Computed properties of SrAgI5Br (P1)

This crystal was derived from SrAgBr6 (P-1) by replacing 83.3% of the Br by I in an ordered pattern.

Our DFT code relaxed the cell in PBEsol, with our DFT code's soft PAW datasets, plane waves to 420 eV, Gaussian smearing of 0.1 eV. A copy was also relaxed with the machine-learned potential PET-OMAD-S.

Computing times, on virtual CPUs of a shared AMD EPYC server
Method | k-points | One run
PBEsol (our DFT code) | 8×5×5 | 3.9 min on 1 CPU
r2SCAN (Quantum ESPRESSO) | 8×5×5 | not given
PET-OMAD-S | n/a | under 1 s on 1 CPU
One run is the wall time to compute the 8-atom cell from scratch, at fixed geometry with those k-points, plus any analysis of its bands, orbitals and charges, which differs between methods.

The formation energy's elemental references include the Br2 molecule and the I2 molecule. The density of states is a broadened average over interpolated bands, and can be 20% or more from the value at the Fermi level itself.

The crystal is triclinic (P1). Its primitive cell in JSON:
{"lattice_angstrom": [[4.8849, 0.1114, 0.0832], [-0.4771, 8.2887, 0.0093], [-0.1098, -1.1343, 7.9722]], "species": ["I", "I", "I", "I", "I", "Br", "Sr", "Ag"], "fractional": [[0.012, 0.6907, 0.8262], [0.991, 0.3107, 0.1681], [0.4401, 0.0961, 0.7965], [0.5693, 0.9067, 0.1953], [0.4563, 0.3643, 0.5879], [0.5225, 0.6167, 0.4087], [0.5026, 0.5151, 0.0173], [0.0062, 0.9997, 0.0001]]}

At 0 K, PBEsol finds no imaginary vibration at the zone centre, though PET-OMAD-S finds a vibration that is very soft or unstable. Its PBEsol energy of mixing from SrAgBr6 and SrAgI6 in the P-1 structure is +12 meV/atom.

Method | Formation energy (eV/atom) | Volume per atom (Å³) | Bulk modulus (GPa) | Density of states within 0.4 eV of E_F (states/eV per atom)
PBEsol | −0.893 | 40.42 | 10 | 0.39
PET-OMAD-S | −0.842 | 40.22 | 9 | n/a

It has no band gap in PBEsol, and the states at the Fermi level are mainly I p. Local-orbital LDA in the program SIESTA has no result, as its relaxation didn't settle in 14 steps. r2SCAN in our DFT code has no result, as it relaxes the crystal to another structure.